Relaxed structures: SiSn

The amount of Bi in strained SiSn was varied, by putting it in place of one Sn atom (site 3 of 3) in cells of 30 and 12 atoms. In each cell the atoms and the lattice normal to the strained plane relaxed.

SiSn (Imm2), under -1.2% of biaxial strain in the (001) plane, relaxed in PBE (VASP):
{"group": "Imm2", "cell": {"a": 4.197, "b": 4.246, "c": 18.447}, "sites": [["Si", "2a", 0, 0, 0.1711], ["Si", "2a", 0, 0, 0.8384], ["Si", "2b", 0, 0.5, 0.4068], ["Sn", "2a", 0, 0, 0.4894], ["Sn", "2b", 0, 0.5, 0.0893], ["Sn", "2b", 0, 0.5, 0.7551]]}

Bi substituting for Sn (site 3 of 3) in SiSn (Imm2), under -1.2% of biaxial strain in the (001) plane, 6.67% Bi, relaxed in PBE (VASP):
30
Lattice="-8.3947 4.2457 0 4.1974 8.4913 0 6.296 2.1228 -9.3058" pbc="T T T"
Sn 2.111 4.24 -7.65
Sn 6.284 8.497 -7.65
Sn 6.196 4.245 -7.569
Sn 2.199 8.492 -7.569
Sn 2.099 12.737 -7.649
Si -2.099 6.345 -6.101
Si 2.095 6.341 -6.106
Si 6.3 6.396 -6.106
Si 2.099 10.637 -6.101
Si 6.296 10.614 -6.125
Sn -4.207 6.365 -4.56
Sn 0 6.374 -4.551
Sn 4.197 6.368 -4.56
Sn 0 10.609 -4.551
Sn 4.207 10.618 -4.56
Si -4.19 4.243 -3.012
Si -0.007 4.249 -3.012
Si -4.183 8.492 -3.015
Si 0 8.491 -2.999
Si 4.183 8.491 -3.015
Si 2.102 4.326 -1.804
Si -2.102 12.657 -1.804
Si -2.099 4.246 -1.748
Si -2.098 8.494 -1.748
Si 2.098 8.489 -1.748
Sn -2.102 2.124 -0.22
Bi -6.296 6.368 -0.186
Sn -2.096 6.368 -0.22
Sn 2.095 6.385 -0.192
Sn -2.095 10.598 -0.192

Bi substituting for Sn (site 3 of 3) in SiSn (Imm2), under -1.2% of biaxial strain in the (001) plane, 16.7% Bi, relaxed in PBE (VASP):
12
Lattice="-4.1974 -4.2457 0 -4.1974 4.2457 0 2.0987 2.1228 -9.4181" pbc="T T T"
Sn -2.206 0.005 -7.662
Sn -1.992 4.241 -7.662
Si -2.099 -2.123 -6.174
Si -2.099 2.123 -6.152
Sn -4.188 -2.135 -4.606
Sn -4.206 2.135 -4.606
Si -4.197 0 -3.07
Si 0 0 -3.045
Si -6.294 -0.06 -1.845
Si -2.101 0.06 -1.845
Bi -2.099 -2.123 -0.19
Sn -2.099 2.123 -0.233
